Relaxed structures: LiInO2

A uniaxial stress strained LiInO2 along [0001]. Positive strain is tensile. Indices refer to the conventional cell of the ordered crystal (R-3m). On the cubic axes of the simpler crystal in which Li and In aren't told apart, [0001] is of the type <111>. The atoms and the rest of the lattice relaxed, so that the only stress is the imposed one.

LiInO2 (R-3m), -1.5% uniaxial strain along [0001], relaxed in PBEsol (VASP):
{"group": "R-3m", "cell": {"a": 3.182, "c": 14.731}, "sites": [["In", "3a", 0, 0, 0], ["Li", "3b", 0, 0, 0.5], ["O", "6c", 0, 0, 0.2521]]}

LiInO2 (R-3m), -0.75% uniaxial strain along [0001], relaxed in PBEsol (VASP):
{"group": "R-3m", "cell": {"a": 3.179, "c": 14.843}, "sites": [["In", "3a", 0, 0, 0], ["Li", "3b", 0, 0, 0.5], ["O", "6c", 0, 0, 0.2524]]}

LiInO2 (R-3m), +0.75% uniaxial strain along [0001], relaxed in PBEsol (VASP):
{"group": "R-3m", "cell": {"a": 3.173, "c": 15.067}, "sites": [["In", "3a", 0, 0, 0], ["Li", "3b", 0, 0, 0.5], ["O", "6c", 0, 0, 0.2531]]}

LiInO2 (R-3m), +1.5% uniaxial strain along [0001], relaxed in PBEsol (VASP):
{"group": "R-3m", "cell": {"a": 3.17, "c": 15.179}, "sites": [["In", "3a", 0, 0, 0], ["Li", "3b", 0, 0, 0.5], ["O", "6c", 0, 0, 0.2534]]}

LiInO2 (R-3m), +1.5% uniaxial strain along [0001], other dimensions held, relaxed in PBEsol (VASP):
{"group": "R-3m", "cell": {"a": 3.176, "c": 15.179}, "sites": [["In", "3a", 0, 0, 0], ["Li", "3b", 0, 0, 0.5], ["O", "6c", 0, 0, 0.2535]]}
